Ir2AuZn3 (P4/mmm)

This crystal was derived from Pt2AuZn3 (P4/mmm) by replacing Pt by Ir.

Structure relaxed by PBEsol in our DFT code. Relaxed separately: the hybrid HSE06 (our DFT code).

Computing times, on virtual CPUs of a shared AMD EPYC server
Method | k-points | One run
PBEsol (our DFT code) | 12×12×3 | 20 s on 1 CPU
MS0 (VASP) | 12×12×3 | not given
rSCAN (GPAW) | 12×12×3 | not given
HSE06 (our DFT code) | 10×10×3 | 36 s on 4 CPUs
One run is the wall time to compute the 6-atom cell from scratch, at fixed geometry with those k-points, plus any analysis of its bands, orbitals and charges, which differs between methods.

The cell's proportions changed by 32% as it relaxed. The plasma energy is the unscreened one, from the bands' slopes on the Fermi surface, which was sampled on a fine grid of its own, and not on the k-mesh. It is not the plasmon's energy, which is shifted by transitions between bands. Among metals that have been measured, Drude fits to optical data mostly come within 10% of such values for simple and noble metals. They are up to about 40% lower for transition metals and their compounds, and lower still for strongly correlated ones. The mean over directions is a root mean square. Spin-orbit coupling can matter with Au and Ir: in tests on metals with 5d elements, it lowered the plasma energy by 5% typically and 17% at most. The resistivity is only the part that phonons cause in a perfect, ordered crystal, by the Boltzmann equation with harmonic phonons and no thermal expansion. In tests, half of 74 compounds measured 1.1 to 2 times r2SCAN's value, or 1.2 to 2.1 times PBEsol's, in part from their defects. A quarter measured more, carbides often several times as much, and a few about a third less than was computed. Spin-orbit coupling is left out, and can matter with Au or Ir: in tests with Ta, W, Re, Ir and Pt, leaving it out put the resistivity 4 to 36% low. The mean over directions is the inverse of the mean conductivity, and is near a polycrystal's value. HSE06 tends to make a metal's bands too wide and its moments too large, so a GGA is often nearer to measurement.

data_Ir2AuZn3
_symmetry_space_group_name_H-M 'P4/mmm'
_symmetry_Int_Tables_number 123
_cell_length_a 3.08
_cell_length_b 3.08
_cell_length_c 8.826
_cell_angle_alpha 90
_cell_angle_beta 90
_cell_angle_gamma 90
loop_
_atom_site_label
_atom_site_fract_x
_atom_site_fract_y
_atom_site_fract_z
Zn1 0.5 0.5 0.5
Zn2 0.5 0.5 0.1805
Ir1 0 0 0.3353
Au1 0 0 0

At 0 K, PBEsol finds no imaginary vibration in a supercell of 192 atoms.

Property | Method and value
Formation energy (eV/atom) | PBEsol gives −0.175, HSE06 gives −0.270
Volume per atom (Å³) | PBEsol gives 13.95, HSE06 gives 14.27
Resistivity from phonons at 300 K (mean over directions), in μΩ cm | PBEsol gives 7.46
Drude plasma energy (mean over directions), in eV | PBEsol gives 5.53

It has no band gap in PBEsol, and the states at the Fermi level are mainly Ir d. It has none in HSE06 either.